Crystal record: CsRbBiTlCl6 (F-43m)

This crystal was built from Cs2ScTlCl6 (Fm-3m) by replacing 50% of the Cs by Rb in an ordered pattern, then replacing Sc by Bi.

The geometry is from PBEsol (GPAW, 550 eV cutoff) under symmetry constraints. Single-point runs followed with the hybrid PBE0 (VASP) and r2SCAN (GPAW). Values from the machine-learned potential PET-MAD-S 1.6 follow a separate relaxation.

Computing times, on virtual CPUs of a shared server
Method | k-points | One run
PBEsol (GPAW) | 4×4×4 | 3.5 min on 2 CPUs
r2SCAN (GPAW) | 4×4×4 | 8.9 min on 2 CPUs
PBE0 (VASP) | 2×2×2 | not given
PET-MAD-S 1.6 | n/a | under 1 s on 1 CPU
One run is the wall time to compute the 10-atom cell from scratch, at fixed geometry with those k-points, plus any analysis of its bands, orbitals and charges, which differs between methods.

A machine-learned potential finds that this structure, once disturbed, distorts and gains at least 30 meV per atom. Spin-orbit coupling is left out of the properties listed below, though the crystal holds Bi and Tl.

data_CsRbBiTlCl6
_symmetry_space_group_name_H-M 'F-43m'
_symmetry_Int_Tables_number 216
_cell_length_a 11.268
_cell_length_b 11.268
_cell_length_c 11.268
_cell_angle_alpha 90
_cell_angle_beta 90
_cell_angle_gamma 90
loop_
_atom_site_label
_atom_site_fract_x
_atom_site_fract_y
_atom_site_fract_z
Cl1 0 0 0.2384
Bi1 0 0 0
Rb1 0.25 0.25 0.25
Cs1 0.25 0.25 0.75
Tl1 0 0 0.5

Tl has 6 Cl at 2.95 Å; Bi has 6 Cl at 2.69 Å.

Property | Method and value
Band gap (eV) | PBEsol gives 1.64, PBE0 gives 3.14, r2SCAN gives 2.06
Formation energy (eV/atom) | PBEsol gives −1.446, PET-MAD-S 1.6 gives −1.641
Volume per atom (Å³) | PBEsol gives 35.76, PET-MAD-S 1.6 gives 36.83
Harmonic-mean electron mass (m_e) | PBEsol gives 0.261
Harmonic-mean hole mass (m_e) | PBEsol gives 0.17
Highest TO phonon at Γ (cm⁻¹) | PBEsol gives 266, PET-MAD-S 1.6 gives 273

In PBEsol the gap is direct; the valence edge is mainly Cl p and Tl s.

At 0 K, PBEsol finds it unstable, with imaginary vibration at the zone centre (down to 53i cm⁻¹).